Relaxed structures: V2MnRu3

In V2MnRu3, a fraction x of the Ru atoms was replaced by Ir. Every composition used one cell of 12 atoms with 6 of these sites, and the atoms and the lattice relaxed.

V2MnRu3 (P4/mmm), spin-polarized, not the ground state, relaxed in HSE06:
{"group": "P4/mmm", "cell": {"a": 2.997, "c": 9.114}, "sites": [["Mn", "1a", 0, 0, 0], ["Ru", "1d", 0.5, 0.5, 0.5], ["Ru", "2h", 0.5, 0.5, 0.1874], ["V", "2g", 0, 0, 0.3299]]}

V2MnRu2Ir (I4/mmm), spin-polarized, not the ground state, relaxed in r2SCAN:
{"group": "I4/mmm", "cell": {"a": 4.264, "c": 18.057}, "sites": [["Ir", "4e", 0, 0, 0.1623], ["Mn", "4d", 0, 0.5, 0.25], ["Ru", "2a", 0, 0, 0], ["Ru", "2b", 0, 0, 0.5], ["Ru", "4e", 0, 0, 0.3393], ["V", "8g", 0, 0.5, 0.0837]]}

V2MnRu2Ir (I4/mmm), spin-polarized, not the ground state, relaxed in HSE06:
{"group": "I4/mmm", "cell": {"a": 4.262, "c": 18.249}, "sites": [["Ir", "4e", 0, 0, 0.1592], ["Mn", "4d", 0, 0.5, 0.25], ["Ru", "2a", 0, 0, 0], ["Ru", "2b", 0, 0, 0.5], ["Ru", "4e", 0, 0, 0.3422], ["V", "8g", 0, 0.5, 0.0843]]}

V2MnIr2Ru (I4mm), spin-polarized, unstable to distortion according to a learned potential, relaxed in r2SCAN (doubtful):
{"group": "I4mm", "cell": {"a": 4.232, "c": 18.579}, "sites": [["Ir", "2a", 0, 0, 0.0854], ["Ir", "2a", 0, 0, 0.2511], ["Ir", "2a", 0, 0, 0.5859], ["Ir", "2a", 0, 0, 0.9133], ["Mn", "4b", 0, 0.5, 0.4989], ["Ru", "2a", 0, 0, 0.4111], ["Ru", "2a", 0, 0, 0.7517], ["V", "4b", 0, 0.5, 0.1662], ["V", "4b", 0, 0.5, 0.3356]]}

V2MnIr2Ru (I4mm), spin-polarized, unstable to distortion according to a learned potential, relaxed in HISS (doubtful):
{"group": "I4mm", "cell": {"a": 4.322, "c": 18.045}, "sites": [["Ir", "2a", 0, 0, 0.0894], ["Ir", "2a", 0, 0, 0.2492], ["Ir", "2a", 0, 0, 0.5894], ["Ir", "2a", 0, 0, 0.9104], ["Mn", "4b", 0, 0.5, 0.4994], ["Ru", "2a", 0, 0, 0.408], ["Ru", "2a", 0, 0, 0.7504], ["V", "4b", 0, 0.5, 0.1662], ["V", "4b", 0, 0.5, 0.336]]}

V2MnIr2Ru (I4mm), spin-polarized, unstable to distortion according to a learned potential, relaxed in HSE06 (doubtful):
{"group": "I4mm", "cell": {"a": 4.29, "c": 18.295}, "sites": [["Ir", "2a", 0, 0, 0.0868], ["Ir", "2a", 0, 0, 0.2506], ["Ir", "2a", 0, 0, 0.5875], ["Ir", "2a", 0, 0, 0.9104], ["Mn", "4b", 0, 0.5, 0.4992], ["Ru", "2a", 0, 0, 0.4074], ["Ru", "2a", 0, 0, 0.7518], ["V", "4b", 0, 0.5, 0.1667], ["V", "4b", 0, 0.5, 0.3368]]}

V4Mn2Ir5Ru (I4/mmm), spin-polarized, unstable to distortion according to a learned potential, relaxed in HISS (doubtful):
{"group": "I4/mmm", "cell": {"a": 4.353, "c": 17.993}, "sites": [["Ir", "2b", 0, 0, 0.5], ["Ir", "4e", 0, 0, 0.1612], ["Ir", "4e", 0, 0, 0.3385], ["Mn", "4d", 0, 0.5, 0.25], ["Ru", "2a", 0, 0, 0], ["V", "8g", 0, 0.5, 0.0848]]}

V4Mn2Ir5Ru (I4/mmm), spin-polarized, unstable to distortion according to a learned potential, relaxed in HSE06 (doubtful):
{"group": "I4/mmm", "cell": {"a": 4.307, "c": 18.213}, "sites": [["Ir", "2b", 0, 0, 0.5], ["Ir", "4e", 0, 0, 0.1607], ["Ir", "4e", 0, 0, 0.3386], ["Mn", "4d", 0, 0.5, 0.25], ["Ru", "2a", 0, 0, 0], ["V", "8g", 0, 0.5, 0.0832]]}

V2MnIr3 (P4/mmm), spin-polarized, relaxed in PBEsol:
{"group": "P4/mmm", "cell": {"a": 3.124, "c": 8.372}, "sites": [["Ir", "1d", 0.5, 0.5, 0.5], ["Ir", "2h", 0.5, 0.5, 0.1711], ["Mn", "1a", 0, 0, 0], ["V", "2g", 0, 0, 0.3273]]}

V2MnIr3 (P4/mmm), spin-polarized, relaxed in HISS (doubtful):
{"group": "P4/mmm", "cell": {"a": 3.11, "c": 8.716}, "sites": [["Ir", "1d", 0.5, 0.5, 0.5], ["Ir", "2h", 0.5, 0.5, 0.1779], ["Mn", "1a", 0, 0, 0], ["V", "2g", 0, 0, 0.3367]]}

V2MnIr3 (P4/mmm), spin-polarized, relaxed in HSE06 (doubtful):
{"group": "P4/mmm", "cell": {"a": 3.108, "c": 8.765}, "sites": [["Ir", "1d", 0.5, 0.5, 0.5], ["Ir", "2h", 0.5, 0.5, 0.178], ["Mn", "1a", 0, 0, 0], ["V", "2g", 0, 0, 0.3365]]}
